Relaxed structures: Cr3Co

A uniaxial stress strained Cr3Co along [001]. Positive strain is tensile. The atoms and the rest of the lattice relaxed, so that the only stress is the imposed one.

Cr3Co (Pm-3n), spin-polarized, relaxed in PBEsol (VASP):
{"group": "Pm-3n", "cell": {"a": 4.432}, "sites": [["Co", "2a", 0, 0, 0], ["Cr", "6c", 0, 0.5, 0.25]]}

Cr3Co (Pm-3n), spin-polarized, relaxed in LDA (our DFT code) (doubtful):
{"group": "Pm-3n", "cell": {"a": 4.391}, "sites": [["Co", "2a", 0, 0, 0], ["Cr", "6c", 0, 0.5, 0.25]]}

Cr3Co (Pm-3n), -1.6% uniaxial strain along [001], spin-polarized, relaxed in PBEsol (VASP):
{"group": "P4_2/mmc", "cell": {"a": 4.45, "c": 4.362}, "sites": [["Co", "2c", 0, 0.5, 0], ["Cr", "2e", 0, 0, 0.25], ["Cr", "4k", 0.251, 0.5, 0.5]]}

Cr3Co (Pm-3n), -1.6% uniaxial strain along [001], spin-polarized, relaxed in LDA (our DFT code) (doubtful):
{"group": "P4_2/mmc", "cell": {"a": 4.409, "c": 4.321}, "sites": [["Co", "2c", 0, 0.5, 0], ["Cr", "2e", 0, 0, 0.25], ["Cr", "4k", 0.251, 0.5, 0.5]]}

Cr3Co (Pm-3n), -1.6% uniaxial strain along [001], spin-polarized, relaxed in r2SCAN (our DFT code) (doubtful):
{"group": "P4_2/mmc", "cell": {"a": 4.488, "c": 4.401}, "sites": [["Co", "2c", 0, 0.5, 0], ["Cr", "2e", 0, 0, 0.25], ["Cr", "4k", 0.2509, 0.5, 0.5]]}

Cr3Co (Pm-3n), -0.8% uniaxial strain along [001], spin-polarized, relaxed in PBEsol (VASP):
{"group": "P4_2/mmc", "cell": {"a": 4.441, "c": 4.397}, "sites": [["Co", "2c", 0, 0.5, 0], ["Cr", "2e", 0, 0, 0.25], ["Cr", "4k", 0.2505, 0.5, 0.5]]}

Cr3Co (Pm-3n), -0.8% uniaxial strain along [001], spin-polarized, relaxed in LDA (our DFT code) (doubtful):
{"group": "P4_2/mmc", "cell": {"a": 4.4, "c": 4.356}, "sites": [["Co", "2c", 0, 0.5, 0], ["Cr", "2e", 0, 0, 0.25], ["Cr", "4k", 0.2505, 0.5, 0.5]]}

Cr3Co (Pm-3n), -0.8% uniaxial strain along [001], spin-polarized, relaxed in r2SCAN (our DFT code) (doubtful):
{"group": "P4_2/mmc", "cell": {"a": 4.481, "c": 4.437}, "sites": [["Co", "2c", 0, 0.5, 0], ["Cr", "2e", 0, 0, 0.25], ["Cr", "4k", 0.2504, 0.5, 0.5]]}

Cr3Co (Pm-3n), +0.8% uniaxial strain along [001], spin-polarized, relaxed in PBEsol (VASP):
{"group": "P4_2/mmc", "cell": {"a": 4.424, "c": 4.468}, "sites": [["Co", "2c", 0, 0.5, 0], ["Cr", "2e", 0, 0, 0.25], ["Cr", "4k", 0.2495, 0.5, 0.5]]}

Cr3Co (Pm-3n), +0.8% uniaxial strain along [001], spin-polarized, relaxed in LDA (our DFT code) (doubtful):
{"group": "P4_2/mmc", "cell": {"a": 4.383, "c": 4.426}, "sites": [["Co", "2c", 0, 0.5, 0], ["Cr", "2e", 0, 0, 0.25], ["Cr", "4k", 0.2494, 0.5, 0.5]]}

Cr3Co (Pm-3n), +0.8% uniaxial strain along [001], spin-polarized, relaxed in r2SCAN (our DFT code) (doubtful):
{"group": "P4_2/mmc", "cell": {"a": 4.466, "c": 4.509}, "sites": [["Co", "2c", 0, 0.5, 0], ["Cr", "2e", 0, 0, 0.25], ["Cr", "4k", 0.2496, 0.5, 0.5]]}

Cr3Co (Pm-3n), +1.6% uniaxial strain along [001], spin-polarized, relaxed in PBEsol (VASP):
{"group": "P4_2/mmc", "cell": {"a": 4.416, "c": 4.503}, "sites": [["Co", "2c", 0, 0.5, 0], ["Cr", "2e", 0, 0, 0.25], ["Cr", "4k", 0.249, 0.5, 0.5]]}

Cr3Co (Pm-3n), +1.6% uniaxial strain along [001], spin-polarized, relaxed in LDA (our DFT code) (doubtful):
{"group": "P4_2/mmc", "cell": {"a": 4.375, "c": 4.462}, "sites": [["Co", "2c", 0, 0.5, 0], ["Cr", "2e", 0, 0, 0.25], ["Cr", "4k", 0.2488, 0.5, 0.5]]}

Cr3Co (Pm-3n), +1.6% uniaxial strain along [001], spin-polarized, relaxed in r2SCAN (our DFT code) (doubtful):
{"group": "P4_2/mmc", "cell": {"a": 4.458, "c": 4.544}, "sites": [["Co", "2c", 0, 0.5, 0], ["Cr", "2e", 0, 0, 0.25], ["Cr", "4k", 0.2491, 0.5, 0.5]]}

Cr3Co (Pm-3n), +1.6% uniaxial strain along [001], other dimensions held, spin-polarized, relaxed in PBEsol (VASP):
{"group": "P4_2/mmc", "cell": {"a": 4.432, "c": 4.503}, "sites": [["Co", "2c", 0, 0.5, 0], ["Cr", "2e", 0, 0, 0.25], ["Cr", "4k", 0.2492, 0.5, 0.5]]}

Cr3Co (Pm-3n), +1.6% uniaxial strain along [001], other dimensions held, spin-polarized, relaxed in LDA (our DFT code) (doubtful):
{"group": "P4_2/mmc", "cell": {"a": 4.391, "c": 4.462}, "sites": [["Co", "2c", 0, 0.5, 0], ["Cr", "2e", 0, 0, 0.25], ["Cr", "4k", 0.249, 0.5, 0.5]]}

Cr3Co (Pm-3n), +1.6% uniaxial strain along [001], other dimensions held, spin-polarized, relaxed in r2SCAN (our DFT code) (doubtful):
{"group": "P4_2/mmc", "cell": {"a": 4.473, "c": 4.544}, "sites": [["Co", "2c", 0, 0.5, 0], ["Cr", "2e", 0, 0, 0.25], ["Cr", "4k", 0.2493, 0.5, 0.5]]}
